Relaxed structures: TlPO4

In TlPO4, one Tl atom in 6 was replaced by Cd, In or Sn. All runs used one cell of 36 atoms, in which the atoms and the lattice relaxed.

TlPO4 (Cmcm), relaxed in r2SCAN:
{"group": "Cmcm", "cell": {"a": 5.441, "b": 8.095, "c": 7.151}, "sites": [["O", "8f", 0, 0.2577, 0.5673], ["O", "8g", 0.2335, 0.4671, 0.75], ["P", "4c", 0, 0.3547, 0.75], ["Tl", "4a", 0, 0, 0]]}

TlPO4 (Cmcm), relaxed in PBEsol:
{"group": "Cmcm", "cell": {"a": 5.441, "b": 8.133, "c": 7.146}, "sites": [["O", "8f", 0, 0.2572, 0.5656], ["O", "8g", 0.2341, 0.4665, 0.75], ["P", "4c", 0, 0.3531, 0.75], ["Tl", "4a", 0, 0, 0]]}

Cd substituting for Tl in TlPO4 (Cmcm), 1 in 6, relaxed in r2SCAN:
{"group": "P-1", "cell": {"a": 8.112, "b": 8.637, "c": 8.965, "alpha": 117.74, "beta": 90.03, "gamma": 117.98}, "sites": [["Cd", "1b", 0, 0, 0.5], ["O", "2i", 0.0376, 0.0114, 0.7642], ["O", "2i", 0.053, 0.622, 0.1898], ["O", "2i", 0.07, 0.6252, 0.6912], ["O", "2i", 0.1415, 0.3478, 0.5953], ["O", "2i", 0.1968, 0.3243, 0.0754], ["O", "2i", 0.2645, 0.0451, 0.9803], ["O", "2i", 0.2854, 0.0473, 0.4779], ["O", "2i", 0.2936, 0.6569, 0.9083], ["O", "2i", 0.3664, 0.6742, 0.428], ["O", "2i", 0.3859, 0.2882, 0.8572], ["O", "2i", 0.4071, 0.2898, 0.3548], ["O", "2i", 0.4773, 0.0124, 0.2607], ["P", "2i", 0.1058, 0.5006, 0.7493], ["P", "2i", 0.2267, 0.1655, 0.9176], ["P", "2i", 0.4415, 0.1672, 0.4172], ["Tl", "1d", 0.5, 0, 0], ["Tl", "2i", 0.1659, 0.3293, 0.335], ["Tl", "2i", 0.3345, 0.6682, 0.1696]]}

Cd substituting for Tl in TlPO4 (Cmcm), 1 in 6, relaxed in PBEsol:
{"group": "P-1", "cell": {"a": 8.151, "b": 8.642, "c": 8.959, "alpha": 117.7, "beta": 90.02, "gamma": 118.11}, "sites": [["Cd", "1e", 0.5, 0.5, 0], ["O", "2i", 0.036, 0.5115, 0.7603], ["O", "2i", 0.0564, 0.1261, 0.1905], ["O", "2i", 0.0688, 0.1229, 0.689], ["O", "2i", 0.1362, 0.8428, 0.5917], ["O", "2i", 0.1935, 0.8259, 0.0727], ["O", "2i", 0.264, 0.5464, 0.9782], ["O", "2i", 0.2793, 0.5438, 0.4807], ["O", "2i", 0.2932, 0.1535, 0.9056], ["O", "2i", 0.373, 0.1757, 0.4244], ["O", "2i", 0.384, 0.7911, 0.8542], ["O", "2i", 0.4021, 0.7894, 0.3567], ["O", "2i", 0.4724, 0.5107, 0.263], ["P", "2i", 0.1037, 0.9996, 0.751], ["P", "2i", 0.2278, 0.667, 0.9172], ["P", "2i", 0.4371, 0.6652, 0.4173], ["Tl", "1g", 0, 0.5, 0.5], ["Tl", "2i", 0.1664, 0.8322, 0.3309], ["Tl", "2i", 0.3364, 0.1702, 0.1649]]}

In substituting for Tl in TlPO4 (Cmcm), 1 in 6, relaxed in r2SCAN:
{"group": "P-1", "cell": {"a": 8.093, "b": 8.575, "c": 8.928, "alpha": 117.49, "beta": 90.38, "gamma": 117.71}, "sites": [["In", "1b", 0, 0, 0.5], ["O", "2i", 0.0419, 0.0136, 0.7514], ["O", "2i", 0.0539, 0.6222, 0.1851], ["O", "2i", 0.066, 0.6153, 0.6846], ["O", "2i", 0.1296, 0.3309, 0.5934], ["O", "2i", 0.1887, 0.3172, 0.0683], ["O", "2i", 0.2604, 0.038, 0.9696], ["O", "2i", 0.2737, 0.0482, 0.4762], ["O", "2i", 0.2953, 0.6513, 0.902], ["O", "2i", 0.3746, 0.678, 0.4281], ["O", "2i", 0.3887, 0.2936, 0.8573], ["O", "2i", 0.4021, 0.2899, 0.3517], ["O", "2i", 0.4695, 0.0095, 0.2609], ["P", "2i", 0.1021, 0.4943, 0.7491], ["P", "2i", 0.2277, 0.1661, 0.9124], ["P", "2i", 0.4345, 0.1663, 0.4161], ["Tl", "1d", 0.5, 0, 0], ["Tl", "2i", 0.1645, 0.3321, 0.334], ["Tl", "2i", 0.3329, 0.6642, 0.1653]]}

In substituting for Tl in TlPO4 (Cmcm), 1 in 6, relaxed in PBEsol:
{"group": "P-1", "cell": {"a": 8.13, "b": 8.581, "c": 8.926, "alpha": 117.44, "beta": 90.39, "gamma": 117.81}, "sites": [["In", "1b", 0, 0, 0.5], ["O", "2i", 0.042, 0.0129, 0.751], ["O", "2i", 0.055, 0.6235, 0.1847], ["O", "2i", 0.0657, 0.6165, 0.6843], ["O", "2i", 0.1289, 0.3307, 0.5927], ["O", "2i", 0.1895, 0.3177, 0.0687], ["O", "2i", 0.2607, 0.0372, 0.9703], ["O", "2i", 0.2724, 0.0474, 0.4766], ["O", "2i", 0.2949, 0.6518, 0.9024], ["O", "2i", 0.3749, 0.6777, 0.4276], ["O", "2i", 0.3896, 0.2946, 0.8565], ["O", "2i", 0.4026, 0.2912, 0.3511], ["O", "2i", 0.4688, 0.009, 0.2605], ["P", "2i", 0.1005, 0.4943, 0.7491], ["P", "2i", 0.2292, 0.1661, 0.9124], ["P", "2i", 0.4331, 0.1663, 0.4161], ["Tl", "1d", 0.5, 0, 0], ["Tl", "2i", 0.1649, 0.3322, 0.334], ["Tl", "2i", 0.3328, 0.6641, 0.1652]]}

Sn substituting for Tl in TlPO4 (Cmcm), 1 in 6, relaxed in r2SCAN:
{"group": "P-1", "cell": {"a": 8.145, "b": 8.615, "c": 8.963, "alpha": 117.7, "beta": 90.4, "gamma": 117.74}, "sites": [["O", "2i", 0.0437, 0.0178, 0.7396], ["O", "2i", 0.0518, 0.6226, 0.1815], ["O", "2i", 0.0683, 0.6014, 0.6776], ["O", "2i", 0.1242, 0.3148, 0.5945], ["O", "2i", 0.1826, 0.312, 0.0615], ["O", "2i", 0.2526, 0.0304, 0.954], ["O", "2i", 0.2636, 0.0455, 0.4753], ["O", "2i", 0.2987, 0.6459, 0.8984], ["O", "2i", 0.3846, 0.6843, 0.4275], ["O", "2i", 0.3884, 0.2979, 0.856], ["O", "2i", 0.3953, 0.2859, 0.3513], ["O", "2i", 0.4591, 0.0044, 0.2607], ["P", "2i", 0.1028, 0.4874, 0.7505], ["P", "2i", 0.2273, 0.1677, 0.9065], ["P", "2i", 0.4278, 0.1638, 0.4153], ["Sn", "1b", 0, 0, 0.5], ["Tl", "1d", 0.5, 0, 0], ["Tl", "2i", 0.1604, 0.3363, 0.3321], ["Tl", "2i", 0.331, 0.6599, 0.1612]]}

Sn substituting for Tl in TlPO4 (Cmcm), 1 in 6, relaxed in PBEsol:
{"group": "P-1", "cell": {"a": 8.182, "b": 8.613, "c": 8.958, "alpha": 117.56, "beta": 90.45, "gamma": 117.82}, "sites": [["O", "2i", 0.043, 0.0164, 0.7402], ["O", "2i", 0.0529, 0.6243, 0.1816], ["O", "2i", 0.0675, 0.6038, 0.6779], ["O", "2i", 0.1239, 0.3161, 0.5931], ["O", "2i", 0.1834, 0.3128, 0.0626], ["O", "2i", 0.2534, 0.0302, 0.9557], ["O", "2i", 0.2637, 0.0451, 0.476], ["O", "2i", 0.2981, 0.6468, 0.8987], ["O", "2i", 0.384, 0.6831, 0.427], ["O", "2i", 0.3885, 0.2988, 0.8551], ["O", "2i", 0.3961, 0.2875, 0.3506], ["O", "2i", 0.4592, 0.0045, 0.2604], ["P", "2i", 0.1011, 0.4881, 0.7505], ["P", "2i", 0.2287, 0.1679, 0.9072], ["P", "2i", 0.4273, 0.1643, 0.4153], ["Sn", "1b", 0, 0, 0.5], ["Tl", "1d", 0.5, 0, 0], ["Tl", "2i", 0.1613, 0.3361, 0.332], ["Tl", "2i", 0.3314, 0.6603, 0.1612]]}
